Relaxed structures: TaMoS3Te

In TaMoS3Te, every Ta atom was replaced by Zr or Hf. Each began in the structure of TaMoS3Te, and the atoms and the lattice relaxed within its symmetry.

TaMoS3Te (P3m1), relaxed in PBE+D3(BJ) (VASP):
{"group": "P3m1", "cell": {"a": 3.224, "c": 12.701}, "sites": [["Mo", "1b", "1/3", "2/3", 0.7421], ["S", "1b", "1/3", "2/3", 0.3979], ["S", "1c", "2/3", "1/3", 0.6207], ["S", "1c", "2/3", "1/3", 0.8633], ["Ta", "1c", "2/3", "1/3", 0.2748], ["Te", "1b", "1/3", "2/3", 0.1013]]}

TaMoS3Te (P3m1), relaxed in LDA (Quantum ESPRESSO):
{"group": "P3m1", "cell": {"a": 3.215, "c": 12.623}, "sites": [["Mo", "1b", "1/3", "2/3", 0.7416], ["S", "1b", "1/3", "2/3", 0.3962], ["S", "1c", "2/3", "1/3", 0.6208], ["S", "1c", "2/3", "1/3", 0.8622], ["Ta", "1c", "2/3", "1/3", 0.2748], ["Te", "1b", "1/3", "2/3", 0.1044]]}

TaMoS3Te (P3m1), relaxed in r2SCAN+rVV10 (VASP):
{"group": "P3m1", "cell": {"a": 3.334, "c": 12.841}, "sites": [["Mo", "1b", "1/3", "2/3", 0.7417], ["S", "1b", "1/3", "2/3", 0.3874], ["S", "1c", "2/3", "1/3", 0.6243], ["S", "1c", "2/3", "1/3", 0.8591], ["Ta", "1c", "2/3", "1/3", 0.2716], ["Te", "1b", "1/3", "2/3", 0.1158]]}

TaMoS3Te (P3m1), relaxed in rev-vdW-DF2 (CP2K):
{"group": "P3m1", "cell": {"a": 3.339, "c": 12.833}, "sites": [["Mo", "1b", "1/3", "2/3", 0.741], ["S", "1b", "1/3", "2/3", 0.3899], ["S", "1c", "2/3", "1/3", 0.6217], ["S", "1c", "2/3", "1/3", 0.8604], ["Ta", "1c", "2/3", "1/3", 0.2732], ["Te", "1b", "1/3", "2/3", 0.1137]]}

ZrMoS3Te (P3m1), relaxed in PBE+D3(BJ) (VASP):
{"group": "P3m1", "cell": {"a": 3.319, "c": 12.832}, "sites": [["Mo", "1b", "1/3", "2/3", 0.7408], ["S", "1b", "1/3", "2/3", 0.4004], ["S", "1c", "2/3", "1/3", 0.623], ["S", "1c", "2/3", "1/3", 0.8585], ["Te", "1b", "1/3", "2/3", 0.1002], ["Zr", "1c", "2/3", "1/3", 0.2771]]}

ZrMoS3Te (P3m1), relaxed in rev-vdW-DF2 (CP2K):
{"group": "P3m1", "cell": {"a": 3.383, "c": 13.099}, "sites": [["Mo", "1b", "1/3", "2/3", 0.7399], ["S", "1b", "1/3", "2/3", 0.3974], ["S", "1c", "2/3", "1/3", 0.624], ["S", "1c", "2/3", "1/3", 0.8558], ["Te", "1b", "1/3", "2/3", 0.1053], ["Zr", "1c", "2/3", "1/3", 0.2776]]}

HfMoS3Te (P3m1), relaxed in LDA (Quantum ESPRESSO):
{"group": "P3m1", "cell": {"a": 3.285, "c": 12.75}, "sites": [["Hf", "1c", "2/3", "1/3", 0.2773], ["Mo", "1b", "1/3", "2/3", 0.7405], ["S", "1b", "1/3", "2/3", 0.3981], ["S", "1c", "2/3", "1/3", 0.6229], ["S", "1c", "2/3", "1/3", 0.8582], ["Te", "1b", "1/3", "2/3", 0.103]]}

HfMoS3Te (P3m1), relaxed in r2SCAN+rVV10 (VASP):
{"group": "P3m1", "cell": {"a": 3.371, "c": 13.048}, "sites": [["Hf", "1c", "2/3", "1/3", 0.2756], ["Mo", "1b", "1/3", "2/3", 0.741], ["S", "1b", "1/3", "2/3", 0.3918], ["S", "1c", "2/3", "1/3", 0.6264], ["S", "1c", "2/3", "1/3", 0.8556], ["Te", "1b", "1/3", "2/3", 0.1096]]}

HfMoS3Te (P3m1), relaxed in rev-vdW-DF2 (CP2K):
{"group": "P3m1", "cell": {"a": 3.383, "c": 13.013}, "sites": [["Hf", "1c", "2/3", "1/3", 0.2769], ["Mo", "1b", "1/3", "2/3", 0.7403], ["S", "1b", "1/3", "2/3", 0.3942], ["S", "1c", "2/3", "1/3", 0.6237], ["S", "1c", "2/3", "1/3", 0.8569], ["Te", "1b", "1/3", "2/3", 0.108]]}
